MoInOF2 (P4/mmm)

The starting structure is a calculated one from the Alexandria database (agm001700227).

We optimised the atoms and lattice with plane-wave r2SCAN in VASP, keeping the symmetry. We then ran LDA+SOC (VASP) and RPA@r2SCAN (VASP) on the result. For comparison we relaxed it with PBEsol (VASP).

Computing times, on virtual CPUs of a shared Intel Xeon server
Method | k-points | One run
r2SCAN (VASP) | 9×9×10 | not given
r2SCAN (GPAW) | 9×9×10 | 2.8 min on 6 CPUs
PBEsol (VASP) | 9×9×10 | not given
LDA+SOC (VASP) | 9×9×10 | not given
MS0 (VASP) | 9×9×10 | not given
LAK (VASP) | 9×9×10 | not given
RPA@r2SCAN (VASP) | n/a | not given
PBEsol+DMFT (w2dynamics) | 14×12×12 | not given
One run is the wall time to compute the 5-atom cell from scratch, at fixed geometry with those k-points, plus any analysis of its bands, orbitals and charges, which differs between methods. The RPA's time for a cell covers about twenty starts of its program, on the primitive cell and several k-meshes, which count as one run. DMFT's k-points and times are for primitive cells, which can have fewer atoms, and one run covers its bands and all the iterations of its loop.

A machine-learned potential finds that this structure, once disturbed, distorts and gains at least 45 meV per atom. The RPA's numerical error is about 5 meV per atom in a crystal with a clear gap and 15 in one without (40 in a magnetic metal), or at times three times that, so it doesn't resolve smaller differences. The density of states is a broadened average over interpolated bands, and can be 20% or more from the value at the Fermi level itself.

The crystal is tetragonal, P4/mmm (No. 123), with a = 4.367 Å, c = 3.834 Å. Its sites are O 1c (1/2, 1/2, 0); F 2e (0, 1/2, 1/2); Mo 1d (1/2, 1/2, 1/2); In 1a (0, 0, 0).

Property | Method and value
Formation energy (eV/atom) | r2SCAN gives −1.687, PBEsol gives −1.505, RPA@r2SCAN gives −1.576
Volume per atom (Å³) | r2SCAN gives 14.63, PBEsol gives 14.15
Density of states at E_F (states/eV per atom) | r2SCAN gives 0.50, PBEsol gives 0.56, LDA+SOC gives 0.59

It has no band gap in r2SCAN, and the states at the Fermi level are mainly Mo d. The machine-learned potential SevenNet-l3i5 disagrees on the volume per atom, giving 16.33 Å³. The hybrid HSE06 in the program VASP has no result, as it failed a test of convergence. Dynamical mean-field theory (PBEsol+DMFT in w2dynamics; U = 3.7 eV and J = 0.53 eV on Mo d; a static U of 12 eV on F p and 8 eV on O p) describes the paramagnet at 600 K. Such results depend on U and J, and some true Mott insulators stay metals. The paramagnet is a metal whose quasiparticles are damped, so its mass enhancement is rough. It has a mass enhancement of 3.1 and unscreened d moments of up to 1.5 μB.

At 0 K, the machine-learned potential SevenNet-l3i5 finds it unstable, with imaginary vibration at the zone centre (down to 129i cm⁻¹).